Relaxed structures: SrAg2S2

In SrAg2S2, every S atom was replaced by Se or Te. Each began in the structure of SrAg2S2, and the atoms and the lattice relaxed within its symmetry.

SrAg2S2 (P-3m1), relaxed in WC (GPAW):
{"group": "P-3m1", "cell": {"a": 4.228, "c": 6.904}, "sites": [["Ag", "2d", "1/3", "2/3", 0.3745], ["S", "2d", "1/3", "2/3", 0.758], ["Sr", "1a", 0, 0, 0]]}

SrAg2S2 (P-3m1), relaxed in rSCAN (GPAW):
{"group": "P-3m1", "cell": {"a": 4.283, "c": 7.023}, "sites": [["Ag", "2d", "1/3", "2/3", 0.3795], ["S", "2d", "1/3", "2/3", 0.7608], ["Sr", "1a", 0, 0, 0]]}

SrAg2S2 (P-3m1), relaxed in MS1 (VASP):
{"group": "P-3m1", "cell": {"a": 4.3, "c": 7.038}, "sites": [["Ag", "2d", "1/3", "2/3", 0.3829], ["S", "2d", "1/3", "2/3", 0.7594], ["Sr", "1a", 0, 0, 0]]}

SrAg2Se2 (P-3m1), relaxed in WC (GPAW):
{"group": "P-3m1", "cell": {"a": 4.389, "c": 7.139}, "sites": [["Ag", "2d", "1/3", "2/3", 0.3769], ["Se", "2d", "1/3", "2/3", 0.7574], ["Sr", "1a", 0, 0, 0]]}

SrAg2Se2 (P-3m1), relaxed in rSCAN (GPAW):
{"group": "P-3m1", "cell": {"a": 4.442, "c": 7.28}, "sites": [["Ag", "2d", "1/3", "2/3", 0.3831], ["Se", "2d", "1/3", "2/3", 0.76], ["Sr", "1a", 0, 0, 0]]}

SrAg2Se2 (P-3m1), relaxed in MS1 (VASP):
{"group": "P-3m1", "cell": {"a": 4.449, "c": 7.271}, "sites": [["Ag", "2d", "1/3", "2/3", 0.3813], ["Se", "2d", "1/3", "2/3", 0.7561], ["Sr", "1a", 0, 0, 0]]}

SrAg2Te2 (P-3m1), relaxed in PBEsol (Quantum ESPRESSO):
{"group": "P-3m1", "cell": {"a": 4.633, "c": 7.559}, "sites": [["Ag", "2d", "1/3", "2/3", 0.3738], ["Sr", "1a", 0, 0, 0], ["Te", "2d", "1/3", "2/3", 0.7509]]}

SrAg2Te2 (P-3m1), relaxed in WC (GPAW):
{"group": "P-3m1", "cell": {"a": 4.63, "c": 7.544}, "sites": [["Ag", "2d", "1/3", "2/3", 0.3709], ["Sr", "1a", 0, 0, 0], ["Te", "2d", "1/3", "2/3", 0.7491]]}

SrAg2Te2 (P-3m1), relaxed in rSCAN (GPAW):
{"group": "P-3m1", "cell": {"a": 4.693, "c": 7.719}, "sites": [["Ag", "2d", "1/3", "2/3", 0.3785], ["Sr", "1a", 0, 0, 0], ["Te", "2d", "1/3", "2/3", 0.7516]]}

SrAg2Te2 (P-3m1), relaxed in MS1 (VASP):
{"group": "P-3m1", "cell": {"a": 4.677, "c": 7.682}, "sites": [["Ag", "2d", "1/3", "2/3", 0.3715], ["Sr", "1a", 0, 0, 0], ["Te", "2d", "1/3", "2/3", 0.7449]]}

SrAg2Se2 (P-3m1), held on the lattice of SrAg2S2, relaxed in r2SCAN (VASP):
{"group": "P-3m1", "cell": {"a": 4.284, "c": 7.018}, "sites": [["Ag", "2d", "1/3", "2/3", 0.379], ["Se", "2d", "1/3", "2/3", 0.7621], ["Sr", "1a", 0, 0, 0]]}

SrAg2Se2 (P-3m1), held on the lattice of SrAg2S2, relaxed in PBEsol (Quantum ESPRESSO):
{"group": "P-3m1", "cell": {"a": 4.221, "c": 6.889}, "sites": [["Ag", "2d", "1/3", "2/3", 0.3763], ["Se", "2d", "1/3", "2/3", 0.7618], ["Sr", "1a", 0, 0, 0]]}

SrAg2Se2 (P-3m1), held on the lattice of SrAg2S2, relaxed in WC (GPAW):
{"group": "P-3m1", "cell": {"a": 4.228, "c": 6.904}, "sites": [["Ag", "2d", "1/3", "2/3", 0.3767], ["Se", "2d", "1/3", "2/3", 0.762], ["Sr", "1a", 0, 0, 0]]}

SrAg2Se2 (P-3m1), held on the lattice of SrAg2S2, relaxed in rSCAN (GPAW):
{"group": "P-3m1", "cell": {"a": 4.283, "c": 7.024}, "sites": [["Ag", "2d", "1/3", "2/3", 0.3802], ["Se", "2d", "1/3", "2/3", 0.7629], ["Sr", "1a", 0, 0, 0]]}

SrAg2Se2 (P-3m1), held on the lattice of SrAg2S2, relaxed in MS1 (VASP):
{"group": "P-3m1", "cell": {"a": 4.301, "c": 7.038}, "sites": [["Ag", "2d", "1/3", "2/3", 0.3791], ["Se", "2d", "1/3", "2/3", 0.7586], ["Sr", "1a", 0, 0, 0]]}
